Relaxed structures: LaYAl4

In LaYAl4, one La atom in 4 was replaced by Zr or Er. All runs used one cell of 24 atoms, in which the atoms and the lattice relaxed.

LaYAl4 (F-43m), relaxed in PBE (VASP):
{"group": "F-43m", "cell": {"a": 8.022}, "sites": [["Al", "16e", 0.125, 0.125, 0.625], ["La", "4c", 0.25, 0.25, 0.25], ["Y", "4a", 0, 0, 0]]}

Zr substituting for La in LaYAl4 (F-43m), 1 in 4, relaxed in PBE (VASP):
{"group": "P-43m", "cell": {"a": 7.941}, "sites": [["Al", "4e", 0.3735, 0.3735, 0.3735], ["Al", "12i", 0.1217, 0.1217, 0.369], ["La", "3c", 0, 0.5, 0.5], ["Y", "4e", 0.2463, 0.2463, 0.7537], ["Zr", "1a", 0, 0, 0]]}
